Hg5Zn2Se3Te4 (R3m)

This crystal was built from Cd5Zn2Se3Te4 (R3m; itself made from CdTe by substitution) by replacing Cd by Hg.

VASP relaxed the cell in r2SCAN, with PBE PAW potentials (Zn, Se, Te, Hg), a 450 eV cutoff, Gaussian smearing of 0.02 eV. A copy was also relaxed with PBEsol (VASP) and the machine-learned potential PET-OMAD-S.

Computing times, on virtual CPUs of a shared Intel Xeon server
Method | k-points | One run
r2SCAN (VASP) | 6×6×6 | 4.5 min on 16 CPUs
PBEsol (VASP) | 6×6×6 | 3.4 min on 4 CPUs
r2SCAN-L (VASP) | 6×6×6 | 4 min on 8 CPUs
HSE06 (VASP) | 4×4×4 | 56 min on 16 CPUs
PET-OMAD-S | n/a | under 1 s on 1 CPU
One run is the wall time to compute the 14-atom cell from scratch, at fixed geometry with those k-points, plus any analysis of its bands, orbitals and charges, which differs between methods.

The crystal is trigonal, R3m (No. 160, hexagonal axes), with a = 4.438 Å, c = 76.158 Å. Its sites are Zn 3a (0, 0, 0.4263), 3a (0, 0, 0.5753); Se 3a (0, 0, 0.0336), 3a (0, 0, 0.6074), 3a (0, 0, 0.3205); Hg 3a (0, 0, 0.9983), 3a (0, 0, 0.7117), 3a (0, 0, 0.1426), 3a (0, 0, 0.8611), 3a (0, 0, 0.2854); Te 3a (0, 0, 0.7491), 3a (0, 0, 0.4611), 3a (0, 0, 0.1794), 3a (0, 0, 0.8980).

Method | Formation energy (eV/atom) | Volume per atom (Å³) | Bulk modulus (GPa)
r2SCAN | −0.314 | 30.94 | n/a
PBEsol | −0.234 | 30.21 | n/a
PET-OMAD-S | −0.235 | 30.15 | 46

It has no band gap in r2SCAN. LMBJ in the program VASP has no result, as it failed a test of convergence.

At 0 K, PET-OMAD-S finds a vibration that is very soft or unstable.